Computed properties of Nb2CoIrPd8 (P-4m2)

Nb2CoIrPd8 was derived from NbIrNi4 (F-43m) by making a 1 + 1 superlattice of Ir and Co (110) planes, then replacing Ni by Pd.

The geometry is from r2SCAN (VASP, 500 eV cutoff) under symmetry constraints. Values from PBEsol (VASP) and the machine-learned potential SevenNet-l3i5 follow a separate relaxation.

Computing times, on virtual CPUs of a shared Intel Xeon server
Method | k-points | One run
r2SCAN (VASP) | 7×7×5 | not given
PBEsol (VASP) | 7×7×5 | not given
SevenNet-l3i5 | n/a | under 1 s on 1 CPU
PBEsol+DMFT (w2dynamics) | 8×8×6 | 17 min on 16 CPUs
One run is the wall time to compute the 12-atom cell from scratch, at fixed geometry with those k-points, plus any analysis of its bands, orbitals and charges, which differs between methods. DMFT's k-points and times are for primitive cells, which can have fewer atoms, and one run covers its bands and all the iterations of its loop.

A machine-learned potential finds that this structure, once disturbed, distorts and gains at least 316 meV per atom. In a related crystal, the formation energy and density of states within 0.4 eV of E_F still moved on a denser k-mesh. r2SCAN tends to overstate a metal's moments. The density of states is a broadened average over interpolated bands, and can be 20% or more from the value at the Fermi level itself. The spins were started parallel, and another order may lie lower.

data_Nb2CoIrPd8
_symmetry_space_group_name_H-M 'P-4m2'
_symmetry_Int_Tables_number 115
_cell_length_a 5.093
_cell_length_b 5.093
_cell_length_c 7.252
_cell_angle_alpha 90
_cell_angle_beta 90
_cell_angle_gamma 90
loop_
_atom_site_label
_atom_site_fract_x
_atom_site_fract_y
_atom_site_fract_z
Pd1 0.5 0.2507 0.128
Pd2 0.2511 0 0.3772
Nb1 0 0.5 0.2217
Co1 0.5 0.5 0.5
Ir1 0 0 0

Property | r2SCAN | PBEsol | SevenNet-l3i5
Formation energy (eV/atom) | 0.052 | 0.089 | 0.098
Spin moment per atom (μB) | 0.18 | 0.16 | n/a
Volume per atom (Å³) | 15.67 | 15.21 | 16.03
Density of states within 0.4 eV of E_F (states/eV per atom) | 0.68 | 0.88 | n/a

It has no band gap in r2SCAN. Dynamical mean-field theory (PBEsol+DMFT in w2dynamics; U = 7.3 eV and J = 0.88 eV on Co d; U = 3 eV and J = 0.48 eV on Nb d; U = 5.1 eV and J = 0.7 eV on Pd d) describes the paramagnet at 600 K. Such results depend on U and J. The paramagnet is a metal whose carriers scatter off the localised d electrons of Co, so no mass enhancement is given. It has unscreened d moments of up to 1.9 μB.

At 0 K, SevenNet-l3i5 finds it unstable, with imaginary vibration at the zone centre (down to 101i cm⁻¹). In r2SCAN it is unstable against its elements.